MgHg2Se3 (Cm)

This crystal was built from MgHg2S3 (Imm2) by rearranging the Mg and Hg atoms into a pattern of space group Cm, then replacing S by Se.

Method
r2SCAN: meta-GGA DFT (our DFT code), gave the structure
HSE06: hybrid DFT (VASP), relaxed for itself
PBEsol: plane-wave DFT (our DFT code), relaxed for itself

Computing times, on virtual CPUs of a shared AMD EPYC server
Method | k-points | One run
r2SCAN (our DFT code) | 4×4×4 | 2.3 min on 1 CPU
PBEsol (our DFT code) | 4×4×4 | 1.8 min on 1 CPU
r2SCAN+rVV10+SOC (our DFT code) | 4×4×4 | 84 s on 6 CPUs
B3PW91 (VASP) | 2×2×2 | not given
HSE06 (VASP) | 2×2×2 | not given
One run is the wall time to compute the 12-atom cell from scratch, at fixed geometry with those k-points, plus any analysis of its bands, orbitals and charges, which differs between methods. Semilocal runs correct the energies, forces and stresses of B3PW91 (VASP) and HSE06 (VASP) for a coarse k-mesh, and a single run's time leaves them out.

Spin-orbit coupling is left out of the properties listed below, though the crystal holds Hg. The HSE06 k-mesh is coarse, which can put its gap about 0.05 eV off.

Structure
data_MgHg2Se3
_symmetry_space_group_name_H-M 'Cm'
_symmetry_Int_Tables_number 8
_cell_length_a 7.484
_cell_length_b 12.963
_cell_length_c 7.458
_cell_angle_alpha 90
_cell_angle_beta 109.54
_cell_angle_gamma 90
loop_
_atom_site_label
_atom_site_fract_x
_atom_site_fract_y
_atom_site_fract_z
Mg1 0.1651 0.1663 0.9954
Hg1 0.1664 0.3312 0.5025
Se1 0.2985 0.3284 0.8826
Se2 0.2887 0.1661 0.3633
Se3 0.2854 0 0.8816
Se4 0.792 0 0.3787
Hg2 0.6663 0 0.9986
Hg3 0.1704 0 0.5017

Stability
At 0 K, PBEsol finds no imaginary vibration at the zone centre.

Properties
Property | Method and value
Band gap (eV) | r2SCAN gives 0.35, HSE06 gives 0.84, PBEsol gives 0.00
Formation energy (eV/atom) | r2SCAN gives −0.646, HSE06 gives −0.670, PBEsol gives −0.531
Volume per atom (Å³) | r2SCAN gives 28.41, HSE06 gives 28.43, PBEsol gives 27.93
Bulk modulus (GPa) | r2SCAN gives 50, PBEsol gives 49

In r2SCAN the valence edge is mainly Se p; the conduction edge is mainly Hg s and Se s. The hybrid B3PW91 in the program VASP disagrees on the band gap, giving 1.13 eV.